Relaxed structures: YB

In YB, every B atom was replaced by C or P. Each began in the structure of YB, and the atoms and the lattice relaxed within its symmetry.

YB (Cmcm), relaxed in r2SCAN (our DFT code):
{"group": "Cmcm", "cell": {"a": 3.561, "b": 12.981, "c": 3.195}, "sites": [["B", "4c", 0, 0.4773, 0.75], ["Y", "4c", 0, 0.1248, 0.75]]}

YB (Cmcm), relaxed in WC (GPAW):
{"group": "Cmcm", "cell": {"a": 3.521, "b": 12.707, "c": 3.171}, "sites": [["B", "4c", 0, 0.4768, 0.75], ["Y", "4c", 0, 0.1261, 0.75]]}

YB (Cmcm), relaxed in SCAN (VASP):
{"group": "Cmcm", "cell": {"a": 3.557, "b": 12.914, "c": 3.182}, "sites": [["B", "4c", 0, 0.4772, 0.75], ["Y", "4c", 0, 0.1259, 0.75]]}

YB (Cmcm), relaxed in rMS-RPBEl (VASP):
{"group": "Cmcm", "cell": {"a": 3.57, "b": 12.974, "c": 3.212}, "sites": [["B", "4c", 0, 0.4766, 0.75], ["Y", "4c", 0, 0.125, 0.75]]}

YB (Cmcm), relaxed in HSE06 (our DFT code):
{"group": "Cmcm", "cell": {"a": 3.537, "b": 12.991, "c": 3.202}, "sites": [["B", "4c", 0, 0.4763, 0.75], ["Y", "4c", 0, 0.1234, 0.75]]}

YB (Cmcm), relaxed in HISS (our DFT code):
{"group": "Cmcm", "cell": {"a": 3.533, "b": 13.015, "c": 3.197}, "sites": [["B", "4c", 0, 0.4765, 0.75], ["Y", "4c", 0, 0.1235, 0.75]]}

YC (Cmcm), relaxed in r2SCAN (our DFT code):
{"group": "Cmcm", "cell": {"a": 3.394, "b": 12.988, "c": 2.934}, "sites": [["C", "4c", 0, 0.4694, 0.75], ["Y", "4c", 0, 0.1178, 0.75]]}

YC (Cmcm), relaxed in WC (GPAW):
{"group": "Cmcm", "cell": {"a": 3.357, "b": 12.761, "c": 2.904}, "sites": [["C", "4c", 0, 0.4701, 0.75], ["Y", "4c", 0, 0.1187, 0.75]]}

YC (Cmcm), relaxed in rMS-RPBEl (VASP):
{"group": "Cmcm", "cell": {"a": 3.401, "b": 12.992, "c": 2.956}, "sites": [["C", "4c", 0, 0.4686, 0.75], ["Y", "4c", 0, 0.1171, 0.75]]}

YC (Cmcm), relaxed in HSE06 (our DFT code):
{"group": "Cmcm", "cell": {"a": 3.365, "b": 13.008, "c": 2.928}, "sites": [["C", "4c", 0, 0.47, 0.75], ["Y", "4c", 0, 0.1167, 0.75]]}

YC (Cmcm), relaxed in HISS (our DFT code):
{"group": "Cmcm", "cell": {"a": 3.359, "b": 13.012, "c": 2.92}, "sites": [["C", "4c", 0, 0.4701, 0.75], ["Y", "4c", 0, 0.1166, 0.75]]}

YC (Cmcm), relaxed in LDA (SIESTA):
{"group": "Cmcm", "cell": {"a": 3.336, "b": 12.684, "c": 2.893}, "sites": [["C", "4c", 0, 0.4698, 0.75], ["Y", "4c", 0, 0.119, 0.75]]}

YP (Cmcm), unstable to distortion according to a learned potential, relaxed in r2SCAN (our DFT code):
{"group": "Cmcm", "cell": {"a": 3.81, "b": 11.315, "c": 4.172}, "sites": [["P", "4c", 0, 0.377, 0.25], ["Y", "4c", 0, 0.1293, 0.25]]}

YP (Cmcm), unstable to distortion according to a learned potential, relaxed in PBEsol (our DFT code):
{"group": "Cmcm", "cell": {"a": 3.743, "b": 10.777, "c": 4.186}, "sites": [["P", "4c", 0, 0.3839, 0.25], ["Y", "4c", 0, 0.1272, 0.25]]}

YP (Cmcm), unstable to distortion according to a learned potential, relaxed in WC (GPAW):
{"group": "Cmcm", "cell": {"a": 3.745, "b": 10.799, "c": 4.182}, "sites": [["P", "4c", 0, 0.3835, 0.25], ["Y", "4c", 0, 0.1273, 0.25]]}

YP (Cmcm), unstable to distortion according to a learned potential, relaxed in SCAN (VASP):
{"group": "Cmcm", "cell": {"a": 3.8, "b": 11.266, "c": 4.17}, "sites": [["P", "4c", 0, 0.3774, 0.25], ["Y", "4c", 0, 0.1288, 0.25]]}

YP (Cmcm), unstable to distortion according to a learned potential, relaxed in rMS-RPBEl (VASP):
{"group": "Cmcm", "cell": {"a": 3.819, "b": 11.286, "c": 4.195}, "sites": [["P", "4c", 0, 0.3786, 0.25], ["Y", "4c", 0, 0.1292, 0.25]]}

YP (Cmcm), unstable to distortion according to a learned potential, relaxed in HSE06 (our DFT code):
{"group": "Cmcm", "cell": {"a": 3.793, "b": 11.199, "c": 4.176}, "sites": [["P", "4c", 0, 0.3786, 0.25], ["Y", "4c", 0, 0.1288, 0.25]]}

YP (Cmcm), unstable to distortion according to a learned potential, relaxed in HISS (our DFT code):
{"group": "Cmcm", "cell": {"a": 3.798, "b": 11.341, "c": 4.154}, "sites": [["P", "4c", 0, 0.3767, 0.25], ["Y", "4c", 0, 0.1297, 0.25]]}

YP (Cmcm), unstable to distortion according to a learned potential, relaxed in LDA (SIESTA):
{"group": "Cmcm", "cell": {"a": 3.72, "b": 10.675, "c": 4.159}, "sites": [["P", "4c", 0, 0.384, 0.25], ["Y", "4c", 0, 0.1271, 0.25]]}

YC (Cmcm), held on the lattice of YB, relaxed in r2SCAN (our DFT code):
{"group": "Cmcm", "cell": {"a": 3.561, "b": 12.981, "c": 3.195}, "sites": [["C", "4c", 0, 0.4678, 0.75], ["Y", "4c", 0, 0.113, 0.75]]}

YC (Cmcm), held on the lattice of YB, relaxed in WC (GPAW):
{"group": "Cmcm", "cell": {"a": 3.521, "b": 12.705, "c": 3.171}, "sites": [["C", "4c", 0, 0.4689, 0.75], ["Y", "4c", 0, 0.1141, 0.75]]}

YC (Cmcm), held on the lattice of YB, relaxed in rMS-RPBEl (VASP):
{"group": "Cmcm", "cell": {"a": 3.57, "b": 12.974, "c": 3.212}, "sites": [["C", "4c", 0, 0.4666, 0.75], ["Y", "4c", 0, 0.1126, 0.75]]}

YC (Cmcm), held on the lattice of YB, relaxed in HSE06 (our DFT code):
{"group": "Cmcm", "cell": {"a": 3.538, "b": 12.989, "c": 3.202}, "sites": [["C", "4c", 0, 0.4677, 0.75], ["Y", "4c", 0, 0.1115, 0.75]]}

YC (Cmcm), held on the lattice of YB, relaxed in HISS (our DFT code):
{"group": "Cmcm", "cell": {"a": 3.533, "b": 13.016, "c": 3.197}, "sites": [["C", "4c", 0, 0.4678, 0.75], ["Y", "4c", 0, 0.1115, 0.75]]}
